Relaxed structures: CdInTeSe

A uniaxial stress strained CdInTeSe along [110]. Positive strain is tensile. Indices refer to the conventional cell of the ordered crystal (P4/mmm). The atoms and the rest of the lattice relaxed, so that the only stress is the imposed one.

CdInTeSe (P4/mmm), unstable to distortion according to a learned potential, relaxed in PBEsol (GPAW):
{"group": "P4/mmm", "cell": {"a": 4.182, "c": 5.834}, "sites": [["Cd", "1d", 0.5, 0.5, 0.5], ["In", "1a", 0, 0, 0], ["Se", "1b", 0, 0, 0.5], ["Te", "1c", 0.5, 0.5, 0]]}

CdInTeSe (P4/mmm), +1.5% uniaxial strain along [110], relaxed in PBEsol (GPAW):
{"group": "Cmmm", "cell": {"a": 5.896, "b": 6.004, "c": 5.815}, "sites": [["Cd", "2c", 0, 0.5, 0.5], ["In", "2a", 0, 0, 0], ["Se", "2d", 0, 0, 0.5], ["Te", "2b", 0, 0.5, 0]]}

CdInTeSe (P4/mmm), +3% uniaxial strain along [110], relaxed in PBEsol (GPAW):
{"group": "Cmmm", "cell": {"a": 5.88, "b": 6.092, "c": 5.798}, "sites": [["Cd", "2c", 0, 0.5, 0.5], ["In", "2a", 0, 0, 0], ["Se", "2d", 0, 0, 0.5], ["Te", "2b", 0, 0.5, 0]]}

CdInTeSe (P4/mmm), +4.5% uniaxial strain along [110], relaxed in PBEsol (GPAW):
{"group": "Cmmm", "cell": {"a": 5.865, "b": 6.181, "c": 5.783}, "sites": [["Cd", "2c", 0, 0.5, 0.5], ["In", "2a", 0, 0, 0], ["Se", "2d", 0, 0, 0.5], ["Te", "2b", 0, 0.5, 0]]}

CdInTeSe (P4/mmm), +4.5% uniaxial strain along [110], other dimensions held, relaxed in PBEsol (GPAW):
{"group": "Cmmm", "cell": {"a": 5.915, "b": 6.181, "c": 5.834}, "sites": [["Cd", "2c", 0, 0.5, 0.5], ["In", "2a", 0, 0, 0], ["Se", "2d", 0, 0, 0.5], ["Te", "2b", 0, 0.5, 0]]}
